Relaxed structures: HfTa

Shear strain was applied to HfTa between [001] and [010]. The strain is the decrease of the right angle between them, in hundredths of a radian. Indices refer to the conventional cell of the ordered crystal (Cmmm). On the cubic axes of the simpler crystal in which Ta and Hf aren't told apart, [001] is of the type <110> and [010] is of the type <110>. Only the atoms relaxed in the strained cells.

HfTa (Cmmm), +1.5% shear strain between [001] and [010], relaxed in PBE (VASP):
{"group": "C2/m", "cell": {"a": 4.8, "b": 3.438, "c": 4.841, "beta": 90.86}, "sites": [["Hf", "2d", 0, 0.5, 0.5], ["Ta", "2a", 0, 0, 0]]}

HfTa (Cmmm), +3% shear strain between [001] and [010], relaxed in PBE (VASP):
{"group": "C2/m", "cell": {"a": 4.8, "b": 3.438, "c": 4.842, "beta": 91.72}, "sites": [["Hf", "2d", 0, 0.5, 0.5], ["Ta", "2a", 0, 0, 0]]}

HfTa (Cmmm), +4.5% shear strain between [001] and [010], relaxed in PBE (VASP):
{"group": "C2/m", "cell": {"a": 4.801, "b": 3.438, "c": 4.842, "beta": 92.58}, "sites": [["Hf", "2d", 0, 0.5, 0.5], ["Ta", "2a", 0, 0, 0]]}
